Relaxed structures: Hf2ZrSeTe5

In Hf2ZrSeTe5, one Hf atom in 8 (next to 6 Te) was replaced by Nb, Ta or Bi. All runs used one cell of 36 atoms, in which the atoms and the lattice relaxed.

Hf2ZrSeTe5 (P3m1), relaxed in rVV10:
{"group": "P3m1", "cell": {"a": 3.973, "c": 20.028}, "sites": [["Hf", "1b", "1/3", "2/3", 0.3382], ["Hf", "1b", "1/3", "2/3", 0.6568], ["Se", "1c", "2/3", "1/3", 0.5838], ["Te", "1a", 0, 0, 0.0899], ["Te", "1a", 0, 0, 0.4278], ["Te", "1a", 0, 0, 0.7482], ["Te", "1c", "2/3", "1/3", 0.2487], ["Te", "1c", "2/3", "1/3", 0.9078], ["Zr", "1b", "1/3", "2/3", 0.9988]]}

Nb substituting for Hf (next to 6 Te) in Hf2ZrSeTe5 (P3m1), 1 in 8, relaxed in r2SCAN+D3(BJ):
{"group": "P3m1", "cell": {"a": 7.816, "c": 20.047}, "sites": [["Hf", "1a", 0, 0, 0.3431], ["Hf", "3d", 0.5, 0.0001, 0.3433], ["Hf", "3d", 0.5001, 0.0002, 0.6622], ["Nb", "1a", 0, 0, 0.6629], ["Se", "1c", "2/3", "1/3", 0.4155], ["Se", "3d", 0.1666, 0.3331, 0.4152], ["Te", "1b", "1/3", "2/3", 0.2533], ["Te", "1b", "1/3", "2/3", 0.5737], ["Te", "1b", "1/3", "2/3", 0.9102], ["Te", "1c", "2/3", "1/3", 0.0902], ["Te", "1c", "2/3", "1/3", 0.7507], ["Te", "3d", 0.1645, 0.329, 0.75], ["Te", "3d", 0.1668, 0.3337, 0.0904], ["Te", "3d", 0.3284, 0.1642, 0.5747], ["Te", "3d", 0.3329, 0.1664, 0.9105], ["Te", "3d", 0.3335, 0.1668, 0.2531], ["Zr", "1a", 0, 0, 0.0008], ["Zr", "3d", 0, 0.5, 0.0004]]}

Nb substituting for Hf (next to 6 Te) in Hf2ZrSeTe5 (P3m1), 1 in 8, relaxed in rVV10:
{"group": "P3m1", "cell": {"a": 7.891, "c": 20.078}, "sites": [["Hf", "1a", 0, 0, 0.3433], ["Hf", "3d", 0.5001, 0.0001, 0.3436], ["Hf", "3d", 0.5002, 0.0003, 0.6616], ["Nb", "1a", 0, 0, 0.6625], ["Se", "1c", "2/3", "1/3", 0.4173], ["Se", "3d", 0.1665, 0.333, 0.417], ["Te", "1b", "1/3", "2/3", 0.252], ["Te", "1b", "1/3", "2/3", 0.5717], ["Te", "1b", "1/3", "2/3", 0.9089], ["Te", "1c", "2/3", "1/3", 0.092], ["Te", "1c", "2/3", "1/3", 0.7518], ["Te", "3d", 0.1646, 0.3292, 0.751], ["Te", "3d", 0.1669, 0.3337, 0.0922], ["Te", "3d", 0.3284, 0.1642, 0.5726], ["Te", "3d", 0.3328, 0.1664, 0.9092], ["Te", "3d", 0.3336, 0.1668, 0.2518], ["Zr", "1a", 0, 0, 0.0012], ["Zr", "3d", 0, 0.5, 0.0007]]}

Ta substituting for Hf (next to 6 Te) in Hf2ZrSeTe5 (P3m1), 1 in 8, relaxed in r2SCAN+D3(BJ):
{"group": "P3m1", "cell": {"a": 7.816, "c": 20.048}, "sites": [["Hf", "1a", 0, 0, 0.3431], ["Hf", "3d", 0.5, 0.0001, 0.3433], ["Hf", "3d", 0.5001, 0.0002, 0.6622], ["Se", "1c", "2/3", "1/3", 0.4156], ["Se", "3d", 0.1665, 0.3331, 0.4152], ["Ta", "1a", 0, 0, 0.6627], ["Te", "1b", "1/3", "2/3", 0.2533], ["Te", "1b", "1/3", "2/3", 0.5737], ["Te", "1b", "1/3", "2/3", 0.9103], ["Te", "1c", "2/3", "1/3", 0.0903], ["Te", "1c", "2/3", "1/3", 0.7506], ["Te", "3d", 0.1636, 0.3272, 0.7496], ["Te", "3d", 0.1668, 0.3337, 0.0905], ["Te", "3d", 0.3267, 0.1634, 0.5749], ["Te", "3d", 0.3329, 0.1665, 0.9106], ["Te", "3d", 0.3336, 0.1668, 0.2532], ["Zr", "1a", 0, 0, 0.0008], ["Zr", "3d", 0, 0.5, 0.0005]]}

Ta substituting for Hf (next to 6 Te) in Hf2ZrSeTe5 (P3m1), 1 in 8, relaxed in rVV10:
{"group": "P3m1", "cell": {"a": 7.893, "c": 20.085}, "sites": [["Hf", "1a", 0, 0, 0.3434], ["Hf", "3d", 0.5001, 0.0001, 0.3437], ["Hf", "3d", 0.5001, 0.0002, 0.6616], ["Se", "1c", "2/3", "1/3", 0.4175], ["Se", "3d", 0.1665, 0.333, 0.417], ["Ta", "1a", 0, 0, 0.6621], ["Te", "1b", "1/3", "2/3", 0.2521], ["Te", "1b", "1/3", "2/3", 0.5717], ["Te", "1b", "1/3", "2/3", 0.9089], ["Te", "1c", "2/3", "1/3", 0.092], ["Te", "1c", "2/3", "1/3", 0.7516], ["Te", "3d", 0.1638, 0.3275, 0.7506], ["Te", "3d", 0.1669, 0.3337, 0.0922], ["Te", "3d", 0.3271, 0.1635, 0.5728], ["Te", "3d", 0.3328, 0.1664, 0.9093], ["Te", "3d", 0.3336, 0.1668, 0.2519], ["Zr", "1a", 0, 0, 0.0012], ["Zr", "3d", 0, 0.5, 0.0007]]}

Bi substituting for Hf (next to 6 Te) in Hf2ZrSeTe5 (P3m1), 1 in 8, relaxed in r2SCAN+D3(BJ):
{"group": "P3m1", "cell": {"a": 7.942, "c": 20.056}, "sites": [["Bi", "1a", 0, 0, 0.6615], ["Hf", "1a", 0, 0, 0.3423], ["Hf", "3d", 0.0001, 0.5, 0.6626], ["Hf", "3d", 0.0004, 0.5002, 0.3419], ["Se", "1c", "2/3", "1/3", 0.4117], ["Se", "3d", 0.1668, 0.3337, 0.4123], ["Te", "1b", "1/3", "2/3", 0.2528], ["Te", "1b", "1/3", "2/3", 0.5747], ["Te", "1b", "1/3", "2/3", 0.9137], ["Te", "1c", "2/3", "1/3", 0.0906], ["Te", "1c", "2/3", "1/3", 0.7504], ["Te", "3d", 0.1665, 0.333, 0.0904], ["Te", "3d", 0.1763, 0.3526, 0.7526], ["Te", "3d", 0.333, 0.1665, 0.2531], ["Te", "3d", 0.3335, 0.1668, 0.9133], ["Te", "3d", 0.354, 0.177, 0.5721], ["Zr", "1a", 0, 0, 0.0017], ["Zr", "3d", 0.5, 0.0001, 0.002]]}

Bi substituting for Hf (next to 6 Te) in Hf2ZrSeTe5 (P3m1), 1 in 8, relaxed in rVV10:
{"group": "P3m1", "cell": {"a": 8.034, "c": 19.988}, "sites": [["Bi", "1a", 0, 0, 0.661], ["Hf", "1a", 0, 0, 0.3425], ["Hf", "3d", 0.0001, 0.5, 0.6623], ["Hf", "3d", 0.0006, 0.5003, 0.342], ["Se", "1c", "2/3", "1/3", 0.4132], ["Se", "3d", 0.1669, 0.3338, 0.4141], ["Te", "1b", "1/3", "2/3", 0.251], ["Te", "1b", "1/3", "2/3", 0.5727], ["Te", "1b", "1/3", "2/3", 0.9125], ["Te", "1c", "2/3", "1/3", 0.0925], ["Te", "1c", "2/3", "1/3", 0.7519], ["Te", "3d", 0.1665, 0.3329, 0.0923], ["Te", "3d", 0.1768, 0.3536, 0.7544], ["Te", "3d", 0.3329, 0.1664, 0.2514], ["Te", "3d", 0.3336, 0.1668, 0.9118], ["Te", "3d", 0.3551, 0.1775, 0.5697], ["Zr", "1a", 0, 0, 0.0018], ["Zr", "3d", 0.5001, 0.0002, 0.0023]]}
